Relaxed structures: Sc5Rh6Ga

One point defect at a time was put into Sc5Rh6Ga: Sc vacancy (site 2 of 3); Sc vacancy (site 3 of 3). The perfect cell has 24 atoms. Its lattice was held, and the atoms relaxed.

A neutral Sc vacancy (site 2 of 3) in Sc5Rh6Ga (Immm), 24-atom cell, relaxed in r2SCAN (doubtful: the result may have an error that comes from the set-up or the analysis):
23
Lattice="-2.2393 -3.1864 6.7035 2.2393 3.1864 6.7035 -4.4787 6.3729 0" pbc="T T T"
Sc 0 0 0.048
Sc -2.239 3.186 2.121
Rh 0.009 1.596 2.231
Rh -4.488 4.777 2.231
Sc -4.496 3.085 4.433
Sc 0.018 3.288 4.433
Rh -2.223 1.576 4.514
Rh -2.256 4.797 4.514
Sc 0 0 4.577
Ga -2.287 -0.002 6.664
Rh -4.484 1.536 6.656
Rh 0.005 1.61 6.715
Sc -2.239 3.186 6.672
Rh -4.484 4.763 6.715
Rh 0.005 4.837 6.656
Ga -2.191 6.374 6.664
Sc 0 0 8.821
Rh -2.232 1.538 8.846
Rh -2.247 4.835 8.846
Sc -4.379 3.167 9.048
Sc -0.1 3.206 9.048
Rh 0.02 1.617 11.231
Rh -4.499 4.755 11.231

A neutral Sc vacancy (site 2 of 3) in Sc5Rh6Ga (Immm), 24-atom cell, relaxed in PBEsol (doubtful: the result may have an error that comes from the set-up or the analysis):
23
Lattice="-2.223 -3.1649 6.6566 2.223 3.1649 6.6566 -4.446 6.3299 0" pbc="T T T"
Sc 0 0 0.041
Sc -2.223 3.165 2.112
Rh 0.009 1.584 2.215
Rh -4.455 4.746 2.215
Sc -4.462 3.073 4.405
Sc 0.016 3.257 4.405
Sc 0 0 4.537
Rh -2.214 1.562 4.48
Rh -2.232 4.768 4.48
Ga -2.263 -0.001 6.624
Rh -4.45 1.521 6.602
Sc -2.223 3.165 6.627
Rh 0.004 4.808 6.602
Ga -2.183 6.331 6.624
Rh 0.005 1.596 6.668
Rh -4.451 4.734 6.668
Sc 0 0 8.772
Rh -2.216 1.533 8.795
Rh -2.23 4.797 8.795
Sc -4.353 3.145 8.976
Sc -0.094 3.185 8.976
Rh 0.012 1.611 11.149
Rh -4.458 4.719 11.149

A neutral Sc vacancy (site 3 of 3) in Sc5Rh6Ga (Immm), 24-atom cell, relaxed in r2SCAN:
23
Lattice="-2.2393 -3.1864 6.7035 2.2393 3.1864 6.7035 -4.4787 6.3729 0" pbc="T T T"
Sc -2.251 3.07 2.134
Rh 0.05 1.635 2.212
Rh -4.424 4.729 2.221
Sc 0 3.186 4.426
Sc -0.107 -0.004 4.469
Rh -2.244 1.63 4.528
Sc -4.479 3.186 4.496
Rh -2.243 4.808 4.513
Rh 0.002 1.551 6.625
Rh -0.002 4.822 6.625
Ga -2.239 0 6.703
Rh -4.481 1.574 6.707
Rh -4.477 4.799 6.707
Ga -2.239 6.373 6.672
Sc -2.151 3.186 6.798
Sc 2.151 3.187 6.798
Sc 0.012 0.116 8.838
Rh -2.29 1.552 8.916
Rh -2.294 4.83 8.924
Sc -4.479 3.186 8.982
Rh 0.004 1.556 11.231
Sc -2.132 3.19 11.172
Rh -4.475 4.752 11.217

A neutral Sc vacancy (site 3 of 3) in Sc5Rh6Ga (Immm), 24-atom cell, relaxed in PBEsol:
23
Lattice="-2.223 -3.1649 6.6566 2.223 3.1649 6.6566 -4.446 6.3299 0" pbc="T T T"
Sc -2.234 3.058 2.126
Rh 0.042 1.618 2.198
Rh -4.401 4.703 2.206
Sc -0.101 -0.003 4.437
Sc 0 3.165 4.397
Rh -2.227 1.614 4.487
Sc -4.446 3.165 4.461
Rh -2.226 4.774 4.479
Rh 0.001 1.545 6.588
Rh -0.001 4.785 6.588
Ga -2.223 6.33 6.632
Ga -2.223 0 6.656
Rh -4.448 1.564 6.659
Sc -2.139 3.163 6.745
Sc 2.139 3.167 6.745
Rh -4.444 4.766 6.659
Sc 0.011 0.107 8.783
Rh -2.265 1.547 8.855
Sc -4.446 3.165 8.916
Rh -2.268 4.791 8.862
Rh 0.004 1.551 11.143
Sc -2.122 3.168 11.094
Rh -4.443 4.721 11.136
